Relaxed structures: Nb5WC3N3

In Nb5WC3N3, one N atom in 12 (site 2 of 3) was replaced by B or O. All runs used one cell of 48 atoms, in which the atoms and the lattice relaxed.

Nb5WC3N3 (P3m1), relaxed in HSE06:
{"group": "P3m1", "cell": {"a": 2.96, "c": 17.105}, "sites": [["C", "1c", "2/3", "1/3", 0.1689], ["C", "1c", "2/3", "1/3", 0.6608], ["C", "1c", "2/3", "1/3", 0.9983], ["N", "1c", "2/3", "1/3", 0.337], ["N", "1c", "2/3", "1/3", 0.5029], ["N", "1c", "2/3", "1/3", 0.8317], ["Nb", "1a", 0, 0, 0.0835], ["Nb", "1a", 0, 0, 0.2494], ["Nb", "1a", 0, 0, 0.4172], ["Nb", "1a", 0, 0, 0.7495], ["Nb", "1a", 0, 0, 0.9171], ["W", "1a", 0, 0, 0.5836]]}

B substituting for N (site 2 of 3) in Nb5WC3N3 (P3m1), 1 in 12, relaxed in r2SCAN:
{"group": "P3m1", "cell": {"a": 5.976, "c": 17.192}, "sites": [["B", "1a", 0, 0, 0.5035], ["C", "1a", 0, 0, 0.1688], ["C", "1a", 0, 0, 0.6617], ["C", "1a", 0, 0, 0.9979], ["C", "3d", 0, 0.5, 0.998], ["C", "3d", 0.0004, 0.5002, 0.1689], ["C", "3d", 0.5017, 0.0034, 0.6623], ["N", "1a", 0, 0, 0.3354], ["N", "1a", 0, 0, 0.8316], ["N", "3d", 0.0004, 0.5002, 0.8316], ["N", "3d", 0.0023, 0.5012, 0.5034], ["N", "3d", 0.5018, 0.0035, 0.3359], ["Nb", "1c", "2/3", "1/3", 0.0834], ["Nb", "1c", "2/3", "1/3", 0.2498], ["Nb", "1c", "2/3", "1/3", 0.4176], ["Nb", "1c", "2/3", "1/3", 0.7491], ["Nb", "1c", "2/3", "1/3", 0.9172], ["Nb", "3d", 0.1661, 0.3323, 0.749], ["Nb", "3d", 0.1664, 0.3328, 0.2494], ["Nb", "3d", 0.1667, 0.3334, 0.0834], ["Nb", "3d", 0.1668, 0.3336, 0.917], ["Nb", "3d", 0.1669, 0.3338, 0.4172], ["W", "1c", "2/3", "1/3", 0.5844], ["W", "3d", 0.1679, 0.3358, 0.5839]]}

B substituting for N (site 2 of 3) in Nb5WC3N3 (P3m1), 1 in 12, relaxed in PBEsol:
{"group": "P3m1", "cell": {"a": 5.934, "c": 17.106}, "sites": [["B", "1a", 0, 0, 0.5031], ["C", "1a", 0, 0, 0.1687], ["C", "1a", 0, 0, 0.662], ["C", "1a", 0, 0, 0.998], ["C", "3d", 0.0005, 0.5002, 0.1688], ["C", "3d", 0.5, 0, 0.998], ["C", "3d", 0.5016, 0.0032, 0.6627], ["N", "1a", 0, 0, 0.3355], ["N", "1a", 0, 0, 0.8316], ["N", "3d", 0.0005, 0.5002, 0.8316], ["N", "3d", 0.002, 0.501, 0.5031], ["N", "3d", 0.5017, 0.0035, 0.3358], ["Nb", "1c", "2/3", "1/3", 0.0833], ["Nb", "1c", "2/3", "1/3", 0.2501], ["Nb", "1c", "2/3", "1/3", 0.4176], ["Nb", "1c", "2/3", "1/3", 0.7493], ["Nb", "1c", "2/3", "1/3", 0.9168], ["Nb", "3d", 0.1662, 0.3324, 0.7492], ["Nb", "3d", 0.1664, 0.3328, 0.2498], ["Nb", "3d", 0.1667, 0.3334, 0.0834], ["Nb", "3d", 0.1668, 0.3336, 0.9167], ["Nb", "3d", 0.1673, 0.3345, 0.417], ["W", "1c", "2/3", "1/3", 0.5842], ["W", "3d", 0.1681, 0.3361, 0.5839]]}

B substituting for N (site 2 of 3) in Nb5WC3N3 (P3m1), 1 in 12, relaxed in HSE06:
{"group": "P3m1", "cell": {"a": 5.942, "c": 17.091}, "sites": [["B", "1a", 0, 0, 0.5033], ["C", "1a", 0, 0, 0.1686], ["C", "1a", 0, 0, 0.6619], ["C", "1a", 0, 0, 0.998], ["C", "3d", 0.0005, 0.5003, 0.1688], ["C", "3d", 0.5, 0, 0.9981], ["C", "3d", 0.5017, 0.0034, 0.6626], ["N", "1a", 0, 0, 0.335], ["N", "1a", 0, 0, 0.8319], ["N", "3d", 0.0005, 0.5002, 0.8319], ["N", "3d", 0.0025, 0.5013, 0.5032], ["N", "3d", 0.5017, 0.0033, 0.3354], ["Nb", "1c", "2/3", "1/3", 0.0834], ["Nb", "1c", "2/3", "1/3", 0.2497], ["Nb", "1c", "2/3", "1/3", 0.4175], ["Nb", "1c", "2/3", "1/3", 0.7494], ["Nb", "1c", "2/3", "1/3", 0.9173], ["Nb", "3d", 0.1661, 0.3322, 0.7493], ["Nb", "3d", 0.1664, 0.3328, 0.2493], ["Nb", "3d", 0.1667, 0.3334, 0.0834], ["Nb", "3d", 0.1667, 0.3335, 0.9171], ["Nb", "3d", 0.1669, 0.3339, 0.4169], ["W", "1c", "2/3", "1/3", 0.5843], ["W", "3d", 0.168, 0.336, 0.5839]]}

O substituting for N (site 2 of 3) in Nb5WC3N3 (P3m1), 1 in 12, relaxed in r2SCAN:
{"group": "P3m1", "cell": {"a": 5.957, "c": 17.238}, "sites": [["C", "1a", 0, 0, 0.1689], ["C", "1a", 0, 0, 0.6596], ["C", "1a", 0, 0, 0.9982], ["C", "3d", 0, 0.5, 0.9982], ["C", "3d", 0.002, 0.501, 0.6609], ["C", "3d", 0.5001, 0.0001, 0.1689], ["N", "1a", 0, 0, 0.3378], ["N", "1a", 0, 0, 0.8314], ["N", "3d", 0.0008, 0.5004, 0.5031], ["N", "3d", 0.0013, 0.5006, 0.3375], ["N", "3d", 0.5, 0.0001, 0.8314], ["Nb", "1c", "2/3", "1/3", 0.0834], ["Nb", "1c", "2/3", "1/3", 0.249], ["Nb", "1c", "2/3", "1/3", 0.4175], ["Nb", "1c", "2/3", "1/3", 0.75], ["Nb", "1c", "2/3", "1/3", 0.9173], ["Nb", "3d", 0.1666, 0.3332, 0.7498], ["Nb", "3d", 0.1666, 0.3332, 0.249], ["Nb", "3d", 0.1667, 0.3333, 0.9173], ["Nb", "3d", 0.1667, 0.3333, 0.0833], ["Nb", "3d", 0.1681, 0.3363, 0.4164], ["O", "1a", 0, 0, 0.5013], ["W", "1c", "2/3", "1/3", 0.5836], ["W", "3d", 0.1687, 0.3374, 0.5848]]}

O substituting for N (site 2 of 3) in Nb5WC3N3 (P3m1), 1 in 12, relaxed in PBEsol:
{"group": "P3m1", "cell": {"a": 5.917, "c": 17.135}, "sites": [["C", "1a", 0, 0, 0.169], ["C", "1a", 0, 0, 0.6603], ["C", "1a", 0, 0, 0.9982], ["C", "3d", 0, 0.5, 0.9982], ["C", "3d", 0.0019, 0.5009, 0.6615], ["C", "3d", 0.5001, 0.0002, 0.169], ["N", "1a", 0, 0, 0.3375], ["N", "1a", 0, 0, 0.8313], ["N", "3d", 0.0008, 0.5004, 0.5027], ["N", "3d", 0.0012, 0.5006, 0.3372], ["N", "3d", 0.5001, 0.0001, 0.8313], ["Nb", "1c", "2/3", "1/3", 0.0834], ["Nb", "1c", "2/3", "1/3", 0.2495], ["Nb", "1c", "2/3", "1/3", 0.4175], ["Nb", "1c", "2/3", "1/3", 0.7499], ["Nb", "1c", "2/3", "1/3", 0.9169], ["Nb", "3d", 0.1666, 0.3332, 0.7498], ["Nb", "3d", 0.1666, 0.3332, 0.2496], ["Nb", "3d", 0.1667, 0.3333, 0.9169], ["Nb", "3d", 0.1667, 0.3334, 0.0834], ["Nb", "3d", 0.168, 0.3361, 0.4165], ["O", "1a", 0, 0, 0.5009], ["W", "1c", "2/3", "1/3", 0.5835], ["W", "3d", 0.1686, 0.3371, 0.5845]]}

O substituting for N (site 2 of 3) in Nb5WC3N3 (P3m1), 1 in 12, relaxed in HSE06:
{"group": "P3m1", "cell": {"a": 5.921, "c": 17.145}, "sites": [["C", "1a", 0, 0, 0.1687], ["C", "1a", 0, 0, 0.6597], ["C", "1a", 0, 0, 0.9984], ["C", "3d", 0, 0.5, 0.9984], ["C", "3d", 0.0021, 0.5011, 0.6608], ["C", "3d", 0.5001, 0.0001, 0.1687], ["N", "1a", 0, 0, 0.3379], ["N", "1a", 0, 0, 0.8317], ["N", "3d", 0.0009, 0.5004, 0.5029], ["N", "3d", 0.0013, 0.5007, 0.3375], ["N", "3d", 0.5, 0.0001, 0.8318], ["Nb", "1c", "2/3", "1/3", 0.0834], ["Nb", "1c", "2/3", "1/3", 0.2488], ["Nb", "1c", "2/3", "1/3", 0.4172], ["Nb", "1c", "2/3", "1/3", 0.7502], ["Nb", "1c", "2/3", "1/3", 0.9175], ["Nb", "3d", 0.1666, 0.3332, 0.7501], ["Nb", "3d", 0.1666, 0.3333, 0.2489], ["Nb", "3d", 0.1667, 0.3333, 0.0834], ["Nb", "3d", 0.1667, 0.3333, 0.9174], ["Nb", "3d", 0.1681, 0.3363, 0.4162], ["O", "1a", 0, 0, 0.5015], ["W", "1c", "2/3", "1/3", 0.5833], ["W", "3d", 0.1686, 0.3371, 0.5845]]}
